Relaxed structures: Sn3GeS2Se6

One point defect at a time was put into Sn3GeS2Se6: Ge-on-S antisite (site 1 of 2); S-on-Se antisite (site 2 of 6); Se vacancy (site 6 of 6). The perfect cell has 36 atoms. Its lattice was held, and the atoms relaxed.

Sn3GeS2Se6 (P3m1), relaxed in rev-vdW-DF2 (VASP):
{"group": "P3m1", "cell": {"a": 3.765, "c": 24.039}, "sites": [["Ge", "1a", 0, 0, 0.7495], ["S", "1b", "1/3", "2/3", 0.1875], ["S", "1b", "1/3", "2/3", 0.4375], ["Se", "1b", "1/3", "2/3", 0.6877], ["Se", "1b", "1/3", "2/3", 0.9309], ["Se", "1c", "2/3", "1/3", 0.0667], ["Se", "1c", "2/3", "1/3", 0.3161], ["Se", "1c", "2/3", "1/3", 0.5663], ["Se", "1c", "2/3", "1/3", 0.8112], ["Sn", "1a", 0, 0, 0.2487], ["Sn", "1a", 0, 0, 0.4987], ["Sn", "1a", 0, 0, 0.999]]}

A neutral Ge-on-S antisite (site 1 of 2) in Sn3GeS2Se6 (P3m1), 36-atom cell, relaxed in r2SCAN+D3(BJ) (VASP):
{"group": "P31m", "cell": {"a": 6.458, "c": 24.493}, "sites": [["Ge", "1a", 0, 0, 0.1394], ["Ge", "3c", 0, 0.3334, 0.753], ["S", "1a", 0, 0, 0.4363], ["S", "2b", "1/3", "2/3", 0.18], ["S", "2b", "1/3", "2/3", 0.4362], ["Se", "1a", 0, 0, 0.6934], ["Se", "1a", 0, 0, 0.9429], ["Se", "2b", "1/3", "2/3", 0.6935], ["Se", "2b", "1/3", "2/3", 0.9435], ["Se", "3c", 0, 0.6666, 0.5611], ["Se", "3c", 0, 0.6666, 0.8128], ["Se", "3c", 0, 0.6687, 0.3065], ["Se", "3c", 0, 0.6714, 0.0818], ["Sn", "3c", 0, 0.329, 0.0081], ["Sn", "3c", 0, 0.3333, 0.4959], ["Sn", "3c", 0, 0.3434, 0.2414]]}

A neutral Ge-on-S antisite (site 1 of 2) in Sn3GeS2Se6 (P3m1), 36-atom cell, relaxed in rev-vdW-DF2 (VASP):
{"group": "P31m", "cell": {"a": 6.521, "c": 24.039}, "sites": [["Ge", "1a", 0, 0, 0.1404], ["Ge", "3c", 0, 0.3335, 0.7525], ["S", "1a", 0, 0, 0.4349], ["S", "2b", "1/3", "2/3", 0.1781], ["S", "2b", "1/3", "2/3", 0.4346], ["Se", "1a", 0, 0, 0.6907], ["Se", "1a", 0, 0, 0.937], ["Se", "2b", "1/3", "2/3", 0.6908], ["Se", "2b", "1/3", "2/3", 0.9387], ["Se", "3c", 0, 0.6665, 0.8148], ["Se", "3c", 0, 0.6666, 0.564], ["Se", "3c", 0, 0.6695, 0.3104], ["Se", "3c", 0, 0.6704, 0.0839], ["Sn", "3c", 0, 0.3265, 0.0054], ["Sn", "3c", 0, 0.3333, 0.4965], ["Sn", "3c", 0, 0.3452, 0.2432]]}

A neutral S-on-Se antisite (site 2 of 6) in Sn3GeS2Se6 (P3m1), 36-atom cell, relaxed in r2SCAN+D3(BJ) (VASP):
{"group": "P31m", "cell": {"a": 6.458, "c": 24.493}, "sites": [["Ge", "3c", 0, 0.6667, 0.7491], ["S", "1a", 0, 0, 0.3089], ["S", "3c", 0, 0.3327, 0.4381], ["S", "3c", 0, 0.3343, 0.191], ["Se", "1a", 0, 0, 0.0658], ["Se", "1a", 0, 0, 0.5626], ["Se", "1a", 0, 0, 0.8085], ["Se", "2b", "1/3", "2/3", 0.0658], ["Se", "2b", "1/3", "2/3", 0.3152], ["Se", "2b", "1/3", "2/3", 0.5625], ["Se", "2b", "1/3", "2/3", 0.8085], ["Se", "3c", 0, 0.3333, 0.9347], ["Se", "3c", 0, 0.3334, 0.6896], ["Sn", "3c", 0, 0.6667, 0.0003], ["Sn", "3c", 0, 0.6668, 0.4972], ["Sn", "3c", 0, 0.6702, 0.25]]}

A neutral S-on-Se antisite (site 2 of 6) in Sn3GeS2Se6 (P3m1), 36-atom cell, relaxed in rev-vdW-DF2 (VASP):
{"group": "P31m", "cell": {"a": 6.521, "c": 24.039}, "sites": [["Ge", "3c", 0, 0.6666, 0.7492], ["S", "1a", 0, 0, 0.311], ["S", "3c", 0, 0.3325, 0.4367], ["S", "3c", 0, 0.3341, 0.1891], ["Se", "1a", 0, 0, 0.0671], ["Se", "1a", 0, 0, 0.5657], ["Se", "1a", 0, 0, 0.8108], ["Se", "2b", "1/3", "2/3", 0.067], ["Se", "2b", "1/3", "2/3", 0.3176], ["Se", "2b", "1/3", "2/3", 0.5655], ["Se", "2b", "1/3", "2/3", 0.8109], ["Se", "3c", 0, 0.3333, 0.9312], ["Se", "3c", 0, 0.3335, 0.6874], ["Sn", "3c", 0, 0.6667, 0.9993], ["Sn", "3c", 0, 0.6667, 0.4979], ["Sn", "3c", 0, 0.6705, 0.2502]]}

A neutral Se vacancy (site 6 of 6) in Sn3GeS2Se6 (P3m1), 36-atom cell, relaxed in r2SCAN+D3(BJ) (VASP):
35
Lattice="0 6.4578 0 -5.5926 -3.2289 0 0 0 24.4929" pbc="T T T"
Sn -3.737 -0.154 0.018
Sn -1.867 3.075 0.018
Sn -0.005 6.305 0.045
Se -3.729 1.996 1.626
Se -0.005 2.017 1.635
Se -1.875 5.224 1.626
S -1.87 1.027 4.641
S -3.734 4.256 4.641
S -0.005 4.257 4.642
Sn -3.734 -0.043 6.089
Sn -1.87 3.185 6.089
Sn -0.005 6.414 6.09
Se -3.733 2.114 7.685
Se -0.005 2.114 7.685
Se -1.87 5.343 7.685
S -3.731 -2.076 10.71
S -1.872 1.153 10.71
S -0.005 4.374 10.702
Sn -0.005 0.075 12.149
Sn -3.733 0.082 12.157
Sn -1.87 3.311 12.157
Se -0.005 2.24 13.75
Se -1.859 -0.992 13.755
Se -3.745 2.237 13.755
Se -3.788 -1.927 16.77
Se -1.815 1.302 16.77
Se -0.005 4.384 17.215
Ge -3.426 0.233 18.188
Ge -2.178 3.462 18.188
Ge -0.005 0.147 18.579
Se -2.301 -1.119 19.846
Se -3.303 2.11 19.846
Se -1.85 0.917 22.92
Se -3.754 4.145 22.92
Se -0.005 4.155 22.893

A neutral Se vacancy (site 6 of 6) in Sn3GeS2Se6 (P3m1), 36-atom cell, relaxed in rev-vdW-DF2 (VASP):
35
Lattice="0 6.5214 0 -5.6477 -3.2607 0 0 0 24.0392" pbc="T T T"
Sn -3.775 -0.152 0.009
Sn -1.884 3.108 0.009
Sn -0.006 6.371 0.062
Se -3.757 2.014 1.649
Se -1.902 5.274 1.649
Se -0.006 2.053 1.661
S -1.888 1.035 4.504
S -3.771 4.296 4.504
S -0.006 4.299 4.507
Sn -3.77 -0.043 5.974
Sn -1.889 3.218 5.974
Sn -0.006 6.478 5.977
Se -3.769 2.138 7.595
Se -0.006 2.138 7.594
Se -1.89 5.399 7.595
S -3.765 -2.094 10.474
S -1.894 1.167 10.474
S -0.006 4.414 10.465
Sn -3.769 0.086 11.945
Sn -0.006 0.076 11.931
Sn -1.89 3.347 11.945
Se -1.872 -0.994 13.569
Se -3.787 2.267 13.569
Se -0.006 2.268 13.557
Se -3.85 -1.956 16.421
Se -1.808 1.305 16.421
Se -0.006 4.446 16.802
Ge -3.472 0.226 17.837
Ge -2.186 3.486 17.837
Ge -0.006 0.117 18.238
Se -2.274 -1.135 19.519
Se -3.385 2.126 19.519
Se -1.851 0.923 22.441
Se -3.807 4.184 22.441
Se -0.006 4.203 22.407
